Relaxed structures: InGaPSb

The amount of Ge in InGaPSb was varied, by putting it in place of one Sb atom in cells of 32 and 16 atoms. In each cell the atoms and the lattice relaxed.

Ge substituting for Sb in InGaPSb (Pmm2), 12.5% Ge, relaxed in PBEsol (VASP):
{"group": "Fmm2", "cell": {"a": 16.389, "b": 16.957, "c": 12.155}, "sites": [["Ga", "8c", 0, 0.1177, 0.3715], ["Ga", "8c", 0, 0.1258, 0.8629], ["Ga", "16e", 0.2493, 0.1244, 0.8623], ["Ge", "4a", 0, 0, 0.4849], ["In", "8d", 0.1151, 0, 0.6327], ["In", "8d", 0.1261, 0, 0.1419], ["In", "16e", 0.1243, 0.2495, 0.1413], ["P", "16e", 0.1243, 0.1248, 0.2601], ["P", "16e", 0.1244, 0.1239, 0.7561], ["Sb", "4a", 0, 0, 0.9886], ["Sb", "8b", 0.25, 0.25, 0.4882], ["Sb", "8c", 0, 0.2484, 0.4875], ["Sb", "8d", 0.2482, 0, 0.4892]]}

Ge substituting for Sb in InGaPSb (Pmm2), 25% Ge, relaxed in PBEsol (VASP):
16
Lattice="0 -7.9858 0 -4.2391 -3.9929 -6.1305 4.2391 3.9929 -6.1305" pbc="T T T"
Ga -0.024 -7.986 -12.115
P 0.025 -5.98 -10.822
P 0.025 -2.005 -10.822
Sb -2.12 -7.986 -7.463
Sb -2.12 -3.993 -7.509
Sb 2.12 -3.993 -7.542
Ge 2.12 0 -7.453
Ga 0.116 0 -6.064
Ga 4.123 0 -6.064
Ga 0.024 -3.993 -5.984
P -0.025 -5.998 -4.691
P -0.025 -1.988 -4.691
In 2.12 -5.958 -3.31
In 2.12 -2.028 -3.31
In -2.12 -5.836 -3.188
In -2.12 -2.15 -3.188
